Crystal record: Sn3Cd3Se2Te4 (Cm)

This crystal was modelled from Sn3Ge3Se2Te4 (Cm; itself made from GeTe by substitution) by replacing Ge by Cd.

We optimised the atoms and lattice with plane-wave r2SCAN+rVV10 in VASP, keeping the symmetry. For comparison we relaxed it with rev-vdW-DF2 (VASP).

Computing times, on virtual CPUs of a shared Intel Xeon server
Method | k-points | One run
r2SCAN+rVV10 (VASP) | 8×5×8 | 5.3 min on 16 CPUs
rev-vdW-DF2 (VASP) | 8×5×8 | 3.1 min on 12 CPUs
One run is the wall time to compute the 12-atom cell from scratch, at fixed geometry with those k-points, plus any analysis of its bands, orbitals and charges, which differs between methods.

The density of states is a broadened average over interpolated bands, and can be 20% or more from the value at the Fermi level itself.

data_Sn3Cd3Se2Te4
_symmetry_space_group_name_H-M 'Cm'
_symmetry_Int_Tables_number 8
_cell_length_a 22.323
_cell_length_b 4.325
_cell_length_c 7.415
_cell_angle_alpha 90
_cell_angle_beta 109.05
_cell_angle_gamma 90
loop_
_atom_site_label
_atom_site_fract_x
_atom_site_fract_y
_atom_site_fract_z
Cd1 0.4932 0 0.496
Cd2 0.8352 0 0.1579
Cd3 0.1715 0 0.8434
Se1 0.7493 0 0.7775
Se2 0.4098 0 0.0985
Sn1 0.9965 0 0.0127
Sn2 0.6669 0 0.3474
Sn3 0.3287 0 0.6987
Te1 0.0803 0 0.4517
Te2 0.5825 0 0.931
Te3 0.9142 0 0.5839
Te4 0.251 0 0.2483

Property | Method and value
Formation energy (eV/atom) | r2SCAN+rVV10 gives −0.389, rev-vdW-DF2 gives −0.344
Volume per atom (Å³) | r2SCAN+rVV10 gives 28.20, rev-vdW-DF2 gives 28.51
Density of states within 0.4 eV of E_F (states/eV per atom) | r2SCAN+rVV10 gives 0.17, rev-vdW-DF2 gives 0.22

It has no band gap in r2SCAN+rVV10.